Relaxed structures: CrNb2CN2

In CrNb2CN2, every Nb atom was replaced by V, Ta or W. Each began in the structure of CrNb2CN2, and the atoms and the lattice relaxed within its symmetry.

CrNb2CN2 (I4/mmm), spin-polarized, unstable to distortion according to a learned potential, relaxed in r2SCAN (VASP):
{"group": "I4/mmm", "cell": {"a": 3.073, "c": 13.403}, "sites": [["C", "2a", 0, 0, 0], ["Cr", "2b", 0, 0, 0.5], ["N", "4e", 0, 0, 0.3353], ["Nb", "4e", 0, 0, 0.1503]]}

CrNb2CN2 (I4/mmm), spin-polarized, unstable to distortion according to a learned potential, relaxed in HSE06 (our DFT code):
{"group": "I4/mmm", "cell": {"a": 3.068, "c": 13.208}, "sites": [["C", "2a", 0, 0, 0], ["Cr", "2b", 0, 0, 0.5], ["N", "4e", 0, 0, 0.3358], ["Nb", "4e", 0, 0, 0.1519]]}

CrV2CN2 (I4/mmm), spin-polarized, not the ground state, relaxed in r2SCAN (VASP) (doubtful):
{"group": "I4/mmm", "cell": {"a": 2.933, "c": 12.447}, "sites": [["C", "2a", 0, 0, 0], ["Cr", "2b", 0, 0, 0.5], ["N", "4e", 0, 0, 0.3328], ["V", "4e", 0, 0, 0.1557]]}

CrTa2CN2 (I4/mmm), spin-polarized, unstable to distortion according to a learned potential, relaxed in r2SCAN (VASP) (doubtful):
{"group": "I4/mmm", "cell": {"a": 3.048, "c": 13.641}, "sites": [["C", "2a", 0, 0, 0], ["Cr", "2b", 0, 0, 0.5], ["N", "4e", 0, 0, 0.3304], ["Ta", "4e", 0, 0, 0.1486]]}

CrTa2CN2 (I4/mmm), spin-polarized, unstable to distortion according to a learned potential, relaxed in HSE06 (our DFT code) (doubtful):
{"group": "I4/mmm", "cell": {"a": 3.008, "c": 13.959}, "sites": [["C", "2a", 0, 0, 0], ["Cr", "2b", 0, 0, 0.5], ["N", "4e", 0, 0, 0.3218], ["Ta", "4e", 0, 0, 0.148]]}

CrW2CN2 (I4/mmm), unstable to distortion according to a learned potential, relaxed in r2SCAN (VASP):
{"group": "I4/mmm", "cell": {"a": 2.843, "c": 14.599}, "sites": [["C", "2a", 0, 0, 0], ["Cr", "2b", 0, 0, 0.5], ["N", "4e", 0, 0, 0.3073], ["W", "4e", 0, 0, 0.1449]]}

CrW2CN2 (I4/mmm), unstable to distortion according to a learned potential, relaxed in HSE06 (our DFT code):
{"group": "I4/mmm", "cell": {"a": 2.823, "c": 14.429}, "sites": [["C", "2a", 0, 0, 0], ["Cr", "2b", 0, 0, 0.5], ["N", "4e", 0, 0, 0.3057], ["W", "4e", 0, 0, 0.1456]]}

CrV2CN2 (I4/mmm), held on the lattice of CrNb2CN2, spin-polarized, relaxed in PBEsol (our DFT code):
{"group": "I4/mmm", "cell": {"a": 3.042, "c": 13.193}, "sites": [["C", "2a", 0, 0, 0], ["Cr", "2b", 0, 0, 0.5], ["N", "4e", 0, 0, 0.3425], ["V", "4e", 0, 0, 0.1452]]}

CrV2CN2 (I4/mmm), held on the lattice of CrNb2CN2, spin-polarized, relaxed in r2SCAN (VASP) (doubtful):
{"group": "I4/mmm", "cell": {"a": 3.073, "c": 13.402}, "sites": [["C", "2a", 0, 0, 0], ["Cr", "2b", 0, 0, 0.5], ["N", "4e", 0, 0, 0.3384], ["V", "4e", 0, 0, 0.1565]]}
